Orthorhombic CoPd2Si6 from first principles

This crystal was modelled from CoNi2Si6 (Immm; itself made from NiSi2 by substitution) by replacing Ni by Pd.

Method
Quantum ESPRESSO relaxed the cell in PBEsol, with GBRV 1.5 ultrasoft PBEsol pseudopotentials, cutoffs of 45 Ry for the orbitals and 360 Ry for the density, and Gaussian smearing of 0.1 eV. A copy was also relaxed with the machine-learned potential MACE-MPA-0.

Computing times, on virtual CPUs of a shared server
Method | k-points | One run
PBEsol (Quantum ESPRESSO) | 8×8×8 | 3.5 min on 8 CPUs
LAK (VASP) | 8×8×8 | not given
MACE-MPA-0 | n/a | under 1 s on 1 CPU
One run is the wall time to compute the 9-atom cell from scratch, at fixed geometry with those k-points, plus any analysis of its bands, orbitals and charges, which differs between methods.

The density of states is a broadened average over interpolated bands, and can be 20% or more from the value at the Fermi level itself. The properties listed below are for a state with no moment on Co.

Properties
Formation energy (eV/atom): PBEsol gives −0.393, MACE-MPA-0 gives −0.278
Volume per atom (Å³): PBEsol gives 14.53, MACE-MPA-0 gives 15.07
Bulk modulus (GPa): MACE-MPA-0 gives 144
Density of states at E_F (states/eV per atom): PBEsol gives 0.19

It has no band gap in PBEsol.

Stability
At 0 K, MACE-MPA-0 finds no imaginary vibration in a supercell of 72 atoms.

Structure
The crystal is orthorhombic (Immm). Its primitive cell in POSCAR format:
CoPd2Si6
1.0
-2.8631 -1.9445 5.8734
2.8631 1.9445 5.8734
-2.8631 1.9445 -5.8734
Si Co Pd
6 1 2
Direct
0.0772 0.8417 0.2355
0.6061 0.8417 0.7645
0.774 0.5 0.274
0.226 0.5 0.726
0.3939 0.1583 0.2355
0.9228 0.1583 0.7645
0 0 0
0.3353 0.3353 0
0.6647 0.6647 0